Relaxed structures: InGa5As6

In InGa5As6, every Ga atom was replaced by B or Al. Each began in the structure of InGa5As6, and the atoms and the lattice relaxed within its symmetry.

InGa5As6 (Cm), relaxed in PBEsol (VASP):
{"group": "Cm", "cell": {"a": 7.022, "b": 12.164, "c": 7.022, "beta": 109.46}, "sites": [["As", "2a", 0.3713, 0.5, 0.6068], ["As", "2a", 0.3917, 0, 0.1307], ["As", "4b", 0.3684, 0.3242, 0.1293], ["As", "4b", 0.3752, 0.1656, 0.6269], ["Ga", "2a", 0.001, 0.5, 0.5002], ["Ga", "4b", 0.0002, 0.1695, 0.5], ["Ga", "4b", 0.4996, 0.1659, 0], ["In", "2a", 0.4993, 0.5, 0.9999]]}

InB5As6 (Cm), relaxed in PBEsol (VASP) (doubtful):
{"group": "Cm", "cell": {"a": 6.125, "b": 10.62, "c": 6.109, "beta": 109.37}, "sites": [["As", "2a", 0.3673, 0.5, 0.577], ["As", "2a", 0.423, 0, 0.1372], ["As", "4b", 0.3522, 0.3043, 0.1369], ["As", "4b", 0.3781, 0.1649, 0.6296], ["B", "2a", 0.0072, 0.5, 0.4971], ["B", "4b", 0.4988, 0.1644, 0.0021], ["B", "4b", 0.4993, 0.3264, 0.4978], ["In", "2a", 0.4957, 0.5, 0.0061]]}

Al5InAs6 (Cm), held on the lattice of InGa5As6, relaxed in PBEsol (VASP):
{"group": "Cm", "cell": {"a": 7.022, "b": 12.164, "c": 7.022, "beta": 109.46}, "sites": [["Al", "2a", 0.0004, 0.5, 0.5008], ["Al", "4b", 0.0004, 0.1693, 0.5003], ["Al", "4b", 0.4996, 0.166, 0.9995], ["As", "2a", 0.3707, 0.5, 0.6059], ["As", "2a", 0.3925, 0, 0.1313], ["As", "4b", 0.3685, 0.3242, 0.1298], ["As", "4b", 0.3749, 0.1657, 0.6266], ["In", "2a", 0.4996, 0.5, 0.9997]]}
